Relaxed structures: Ge3Si5

One point defect at a time was put into Ge3Si5: Ge vacancy (site 3 of 3); Si-on-Ge antisite (site 3 of 3). The perfect cell has 32 atoms. Its lattice was held, and the atoms relaxed.

A neutral Ge vacancy (site 3 of 3) in Ge3Si5 (R3m), 32-atom cell, relaxed in PBE (GPAW):
{"group": "R3m", "cell": {"a": 7.889, "c": 38.607}, "sites": [["Ge", "3a", 0, 0, 0.4393], ["Ge", "3a", 0, 0, 0.6872], ["Ge", "9b", 0, 0.5, 0.4383], ["Ge", "9b", 0.0003, 0.5002, 0.9364], ["Ge", "9b", 0.0023, 0.5012, 0.686], ["Si", "3a", 0, 0, 0.1262], ["Si", "3a", 0, 0, 0.1876], ["Si", "3a", 0, 0, 0.3747], ["Si", "3a", 0, 0, 0.6242], ["Si", "3a", 0, 0, 0.88], ["Si", "9b", 0.0124, 0.5062, 0.6224], ["Si", "9b", 0.1668, 0.3337, 0.7084], ["Si", "9b", 0.1671, 0.3342, 0.2069], ["Si", "9b", 0.1682, 0.3365, 0.4604], ["Si", "9b", 0.1696, 0.3393, 0.5225]]}

A neutral Si-on-Ge antisite (site 3 of 3) in Ge3Si5 (R3m), 32-atom cell, relaxed in PBE (GPAW):
{"group": "R3m", "cell": {"a": 7.889, "c": 38.607}, "sites": [["Ge", "3a", 0, 0, 0.4382], ["Ge", "3a", 0, 0, 0.6875], ["Ge", "9b", 0.0008, 0.5004, 0.6873], ["Ge", "9b", 0.1667, 0.3333, 0.7716], ["Ge", "9b", 0.1667, 0.3334, 0.2701], ["Si", "3a", 0, 0, 0.1262], ["Si", "3a", 0, 0, 0.1875], ["Si", "3a", 0, 0, 0.375], ["Si", "3a", 0, 0, 0.6246], ["Si", "3a", 0, 0, 0.8749], ["Si", "3a", 0, 0, 0.9368], ["Si", "9b", 0.0047, 0.5023, 0.6243], ["Si", "9b", 0.1667, 0.3334, 0.7087], ["Si", "9b", 0.1667, 0.3335, 0.2071], ["Si", "9b", 0.1669, 0.3337, 0.4596], ["Si", "9b", 0.167, 0.334, 0.521]]}
